Relaxed structures: Ti2MnCo

Films of Ti2MnCo with (110) faces were cut to different thicknesses. Each has the bulk's composition, and bare surfaces. The in-plane lattice was held at the bulk's, and all atoms relaxed.

Ti2MnCo (P4/mmm), spin-polarized, relaxed in PBE:
{"group": "P4/mmm", "cell": {"a": 2.976, "c": 5.92}, "sites": [["Co", "1c", 0.5, 0.5, 0], ["Mn", "1d", 0.5, 0.5, 0.5], ["Ti", "2g", 0, 0, 0.256]]}

The (110) surface of Ti2MnCo (P4/mmm), 4.2 Å film, spin-polarized, relaxed in PBE:
8
Lattice="5.9204 0 0 0 4.2088 0 0 0 15.1044" pbc="T T F"
Ti 1.437 2.104 6.422
Ti 4.483 2.104 6.422
Co 0 0 6.752
Mn 2.96 0 6.775
Mn 2.96 2.104 8.329
Co 0 2.104 8.352
Ti 1.437 0 8.683
Ti 4.483 0 8.683

The (110) surface of Ti2MnCo (P4/mmm), 6.3 Å film, spin-polarized, relaxed in PBE:
12
Lattice="5.9204 0 0 0 4.2088 0 0 0 17.2088" pbc="T T F"
Mn 2.96 0 6.545
Ti 1.481 2.104 6.464
Ti 4.439 2.104 6.464
Co 0 0 6.687
Ti 1.483 0 8.604
Ti 4.437 0 8.604
Co 0 2.104 8.604
Mn 2.96 2.104 8.604
Co 0 0 10.522
Mn 2.96 0 10.664
Ti 1.481 2.104 10.745
Ti 4.439 2.104 10.745

The (110) surface of Ti2MnCo (P4/mmm), 8.4 Å film, spin-polarized, relaxed in PBE:
16
Lattice="5.9204 0 0 0 4.2088 0 0 0 19.3132" pbc="T T F"
Mn 2.96 0 6.55
Ti 1.483 2.104 6.457
Ti 4.438 2.104 6.457
Co 0 0 6.721
Mn 2.96 2.104 8.539
Ti 1.494 0 8.615
Ti 4.427 0 8.615
Co 0 2.104 8.584
Co 0 0 10.729
Ti 1.494 2.104 10.698
Ti 4.427 2.104 10.698
Mn 2.96 0 10.774
Co 0 2.104 12.592
Mn 2.96 2.104 12.763
Ti 1.483 0 12.856
Ti 4.438 0 12.856
